Relaxed structures: Pt2CuAl

In Pt2CuAl, a fraction x of the Pt atoms was replaced by Ru. Every composition used one cell of 8 atoms with 4 of these sites, and the atoms and the lattice relaxed.

Pt2CuAl (P4/mmm), relaxed in r2SCAN (VASP):
{"group": "P4/mmm", "cell": {"a": 3.97, "c": 3.494}, "sites": [["Al", "1c", 0.5, 0.5, 0], ["Cu", "1a", 0, 0, 0], ["Pt", "2e", 0, 0.5, 0.5]]}

Pt2CuAl (P4/mmm), relaxed in BEEF-vdW (VASP):
{"group": "P4/mmm", "cell": {"a": 4.03, "c": 3.526}, "sites": [["Al", "1c", 0.5, 0.5, 0], ["Cu", "1a", 0, 0, 0], ["Pt", "2e", 0, 0.5, 0.5]]}

RuPt3Cu2Al2 (Fmmm), relaxed in PBEsol (VASP):
{"group": "Fmmm", "cell": {"a": 6.005, "b": 8.405, "c": 8.476}, "sites": [["Al", "8e", 0.25, 0.25, 0], ["Cu", "8d", 0.25, 0, 0.25], ["Pt", "4a", 0, 0, 0], ["Pt", "8c", 0, 0.25, 0.25], ["Ru", "4b", 0, 0, 0.5]]}

RuPt3Cu2Al2 (Fmmm), relaxed in BEEF-vdW (VASP):
{"group": "Fmmm", "cell": {"a": 6.09, "b": 8.55, "c": 8.633}, "sites": [["Al", "8e", 0.25, 0.25, 0], ["Cu", "8d", 0.25, 0, 0.25], ["Pt", "4a", 0, 0, 0], ["Pt", "8c", 0, 0.25, 0.25], ["Ru", "4b", 0, 0, 0.5]]}

RuPtCuAl (Pmmm), relaxed in PBEsol (VASP):
{"group": "Pmmm", "cell": {"a": 3.131, "b": 4.092, "c": 4.114}, "sites": [["Al", "1g", 0, 0.5, 0.5], ["Cu", "1a", 0, 0, 0], ["Pt", "1f", 0.5, 0.5, 0], ["Ru", "1d", 0.5, 0, 0.5]]}

RuPtCuAl (Pmmm), relaxed in BEEF-vdW (VASP):
{"group": "Pmmm", "cell": {"a": 3.166, "b": 4.167, "c": 4.191}, "sites": [["Al", "1g", 0, 0.5, 0.5], ["Cu", "1a", 0, 0, 0], ["Pt", "1f", 0.5, 0.5, 0], ["Ru", "1d", 0.5, 0, 0.5]]}

Ru3PtCu2Al2 (Fmmm), relaxed in PBEsol (VASP):
{"group": "Fmmm", "cell": {"a": 5.942, "b": 8.345, "c": 8.365}, "sites": [["Al", "8d", 0.25, 0, 0.25], ["Cu", "8e", 0.25, 0.25, 0], ["Pt", "4a", 0, 0, 0], ["Ru", "4b", 0, 0, 0.5], ["Ru", "8c", 0, 0.25, 0.25]]}

Ru3PtCu2Al2 (Fmmm), relaxed in BEEF-vdW (VASP):
{"group": "Fmmm", "cell": {"a": 6.026, "b": 8.484, "c": 8.501}, "sites": [["Al", "8d", 0.25, 0, 0.25], ["Cu", "8e", 0.25, 0.25, 0], ["Pt", "4a", 0, 0, 0], ["Ru", "4b", 0, 0, 0.5], ["Ru", "8c", 0, 0.25, 0.25]]}

Ru2CuAl (P4/mmm), relaxed in BEEF-vdW (VASP):
{"group": "P4/mmm", "cell": {"a": 4.209, "c": 3.017}, "sites": [["Al", "1c", 0.5, 0.5, 0], ["Cu", "1a", 0, 0, 0], ["Ru", "2e", 0, 0.5, 0.5]]}
